Relaxed structures: Pb8Se3Te5

In Pb8Se3Te5, a fraction x of the Te atoms was replaced by S. Every composition used one cell of 16 atoms with 5 of these sites, and the atoms and the lattice relaxed.

Pb8Se3Te5 (P2/m), relaxed in PBEsol (VASP):
{"group": "P2/m", "cell": {"a": 8.922, "b": 6.35, "c": 9.956, "beta": 116.59}, "sites": [["Pb", "1c", 0, 0, 0.5], ["Pb", "1g", 0.5, 0, 0.5], ["Pb", "2m", 0.2302, 0, 0.0016], ["Pb", "2n", 0.1184, 0.5, 0.2581], ["Pb", "2n", 0.3614, 0.5, 0.7447], ["Se", "1f", 0, 0.5, 0.5], ["Se", "2m", 0.1277, 0, 0.259], ["Te", "1h", 0.5, 0.5, 0.5], ["Te", "2m", 0.3788, 0, 0.7595], ["Te", "2n", 0.2536, 0.5, 0.0101]]}

Pb8Se3Te5 (P2/m), relaxed in LAK (VASP):
{"group": "P2/m", "cell": {"a": 9.262, "b": 6.584, "c": 10.323, "beta": 116.6}, "sites": [["Pb", "1c", 0, 0, 0.5], ["Pb", "1g", 0.5, 0, 0.5], ["Pb", "2m", 0.2313, 0, 0.0026], ["Pb", "2n", 0.1192, 0.5, 0.2595], ["Pb", "2n", 0.3627, 0.5, 0.7459], ["Se", "1f", 0, 0.5, 0.5], ["Se", "2m", 0.1257, 0, 0.2569], ["Te", "1h", 0.5, 0.5, 0.5], ["Te", "2m", 0.3765, 0, 0.7564], ["Te", "2n", 0.2506, 0.5, 0.0076]]}

Pb8Se3Te4S (Pm), relaxed in PBEsol (VASP):
{"group": "Pm", "cell": {"a": 8.833, "b": 6.288, "c": 9.876, "beta": 116.45}, "sites": [["Pb", "1a", 0.0127, 0, 0.5019], ["Pb", "1a", 0.2364, 0, 0.9815], ["Pb", "1a", 0.4787, 0, 0.4958], ["Pb", "1a", 0.7296, 0, 0.9722], ["Pb", "1b", 0.1202, 0.5, 0.2579], ["Pb", "1b", 0.365, 0.5, 0.7483], ["Pb", "1b", 0.6435, 0.5, 0.2604], ["Pb", "1b", 0.8852, 0.5, 0.7449], ["S", "1a", 0.3764, 0, 0.7588], ["Se", "1a", 0.1245, 0, 0.2519], ["Se", "1a", 0.8759, 0, 0.7463], ["Se", "1b", 0.0073, 0.5, 0.506], ["Te", "1a", 0.6296, 0, 0.2559], ["Te", "1b", 0.2605, 0.5, 0.0163], ["Te", "1b", 0.5043, 0.5, 0.5063], ["Te", "1b", 0.7502, 0.5, 0.9954]]}

Pb8Se3Te2S3 (P2/m), unstable to distortion according to a learned potential, relaxed in PBEsol (VASP):
{"group": "P2/m", "cell": {"a": 8.647, "b": 6.158, "c": 9.659, "beta": 116.56}, "sites": [["Pb", "1c", 0, 0, 0.5], ["Pb", "1g", 0.5, 0, 0.5], ["Pb", "2m", 0.2301, 0, 0.0011], ["Pb", "2n", 0.1193, 0.5, 0.2496], ["Pb", "2n", 0.3716, 0.5, 0.7567], ["S", "1f", 0, 0.5, 0.5], ["S", "2n", 0.2473, 0.5, 0.0026], ["Se", "1h", 0.5, 0.5, 0.5], ["Se", "2m", 0.1291, 0, 0.2598], ["Te", "2m", 0.3803, 0, 0.7609]]}

Pb8Se3Te2S3 (P2/m), unstable to distortion according to a learned potential, relaxed in LAK (VASP):
{"group": "P2/m", "cell": {"a": 8.996, "b": 6.35, "c": 10.006, "beta": 116.3}, "sites": [["Pb", "1c", 0, 0, 0.5], ["Pb", "1g", 0.5, 0, 0.5], ["Pb", "2m", 0.2294, 0, 0.9981], ["Pb", "2n", 0.1223, 0.5, 0.2313], ["Pb", "2n", 0.3431, 0.5, 0.7306], ["S", "1f", 0, 0.5, 0.5], ["S", "2n", 0.2293, 0.5, 0.9923], ["Se", "1h", 0.5, 0.5, 0.5], ["Se", "2m", 0.1273, 0, 0.2563], ["Te", "2m", 0.3801, 0, 0.7596]]}

Pb8Se3TeS4 (Pm), relaxed in r2SCAN (VASP):
{"group": "Pm", "cell": {"a": 8.66, "b": 6.159, "c": 9.657, "beta": 116.55}, "sites": [["Pb", "1a", 0.2528, 0, 0.9963], ["Pb", "1a", 0.4974, 0, 0.5069], ["Pb", "1a", 0.729, 0, 0.9976], ["Pb", "1a", 0.9861, 0, 0.488], ["Pb", "1b", 0.1487, 0.5, 0.2539], ["Pb", "1b", 0.3634, 0.5, 0.7425], ["Pb", "1b", 0.608, 0.5, 0.2563], ["Pb", "1b", 0.8801, 0.5, 0.7435], ["S", "1a", 0.3764, 0, 0.7477], ["S", "1a", 0.6272, 0, 0.2555], ["S", "1b", 0.2542, 0.5, 0.9979], ["S", "1b", 0.5096, 0.5, 0.5145], ["Se", "1a", 0.1315, 0, 0.2485], ["Se", "1a", 0.8819, 0, 0.7545], ["Se", "1b", 0.9971, 0.5, 0.489], ["Te", "1b", 0.7564, 0.5, 0.0076]]}

Pb8Se3TeS4 (Pm), relaxed in PBEsol (VASP):
{"group": "Pm", "cell": {"a": 8.541, "b": 6.083, "c": 9.531, "beta": 116.57}, "sites": [["Pb", "1a", 0.2569, 0, 0.9959], ["Pb", "1a", 0.4993, 0, 0.5032], ["Pb", "1a", 0.7308, 0, 0.9945], ["Pb", "1a", 0.9907, 0, 0.4891], ["Pb", "1b", 0.1513, 0.5, 0.2546], ["Pb", "1b", 0.3644, 0.5, 0.7424], ["Pb", "1b", 0.6086, 0.5, 0.2574], ["Pb", "1b", 0.8828, 0.5, 0.7452], ["S", "1a", 0.3712, 0, 0.7463], ["S", "1a", 0.6238, 0, 0.2561], ["S", "1b", 0.2527, 0.5, 0.9974], ["S", "1b", 0.5098, 0.5, 0.5164], ["Se", "1a", 0.1259, 0, 0.2467], ["Se", "1a", 0.8787, 0, 0.7556], ["Se", "1b", 0.9961, 0.5, 0.4888], ["Te", "1b", 0.7571, 0.5, 0.0104]]}

Pb8Se3S5 (P2/m), relaxed in PBEsol (VASP):
{"group": "P2/m", "cell": {"a": 8.449, "b": 6.003, "c": 9.433, "beta": 116.59}, "sites": [["Pb", "1c", 0, 0, 0.5], ["Pb", "1g", 0.5, 0, 0.5], ["Pb", "2m", 0.2606, 0, 0.9978], ["Pb", "2n", 0.1277, 0.5, 0.244], ["Pb", "2n", 0.3816, 0.5, 0.7515], ["S", "1h", 0.5, 0.5, 0.5], ["S", "2m", 0.374, 0, 0.7459], ["S", "2n", 0.25, 0.5, 0.9956], ["Se", "1f", 0, 0.5, 0.5], ["Se", "2m", 0.1231, 0, 0.2447]]}

Pb8Se3S5 (P2/m), relaxed in LAK (VASP):
{"group": "P2/m", "cell": {"a": 8.712, "b": 6.184, "c": 9.729, "beta": 116.57}, "sites": [["Pb", "1c", 0, 0, 0.5], ["Pb", "1g", 0.5, 0, 0.5], ["Pb", "2m", 0.26, 0, 0.9975], ["Pb", "2n", 0.1273, 0.5, 0.2437], ["Pb", "2n", 0.3814, 0.5, 0.7513], ["S", "1h", 0.5, 0.5, 0.5], ["S", "2m", 0.3752, 0, 0.7478], ["S", "2n", 0.2513, 0.5, 0.9974], ["Se", "1f", 0, 0.5, 0.5], ["Se", "2m", 0.124, 0, 0.2458]]}
